InSbS3 (R3m)

InSbS3 was built from InSbSe3 (R3m; itself made from BiSbTe3 by substitution) by replacing Se by S.

Method
The geometry is from PBE+D3(BJ) (VASP, 450 eV cutoff) under symmetry constraints. Single-point runs followed with the hybrid HSE06@PBE (GPAW). Values from the machine-learned potential PET-OMAD-S+D3(BJ) follow a separate relaxation.

Computing times, on virtual CPUs of a shared server
Method | k-points | One run
PBE+D3(BJ) (VASP) | 7×7×7 | not given
TPSS (VASP) | 7×7×7 | not given
HSE06@PBE (GPAW) | 4×4×4 | 12 min on 2 CPUs
PET-OMAD-S+D3(BJ) | n/a | under 1 s on 1 CPU
One run is the wall time to compute the 5-atom cell from scratch, at fixed geometry with those k-points, plus any analysis of its bands, orbitals and charges, which differs between methods.

The HSE06@PBE k-mesh misses a band edge, which was reached by a step of 0.08 eV along the PBE+D3(BJ) bands. The formation energy's elemental references include the S8 molecule.

Structure
The crystal is trigonal (R3m). Its primitive cell in fractional coordinates:
a, b, c = 3.856, 3.856, 9.149 Å; α, β, γ = 102.17°, 102.17°, 60°
S 0.997 0.997 0.9909
S 0.2201 0.2201 0.6603
S 0.7851 0.7851 0.3554
In 0.5995 0.5995 0.7985
Sb 0.3983 0.3983 0.1949

In has 6 S at 2.54 to 2.81 Å; Sb has 6 S at 2.64 to 2.87 Å.

Properties
Band gap (eV): PBE+D3(BJ) gives 0.75, HSE06@PBE gives 1.09
Formation energy (eV/atom): PBE+D3(BJ) gives −0.503, PET-OMAD-S+D3(BJ) gives −0.546
Volume per atom (Å³): PBE+D3(BJ) gives 22.86, PET-OMAD-S+D3(BJ) gives 21.47
Bulk modulus (GPa): PET-OMAD-S+D3(BJ) gives 50

In PBE+D3(BJ) the gap is indirect; the valence edge is mainly S p; the conduction edge is mainly Sb p and S s.

Stability
At 0 K, PBE+D3(BJ) finds no imaginary vibration at the zone centre.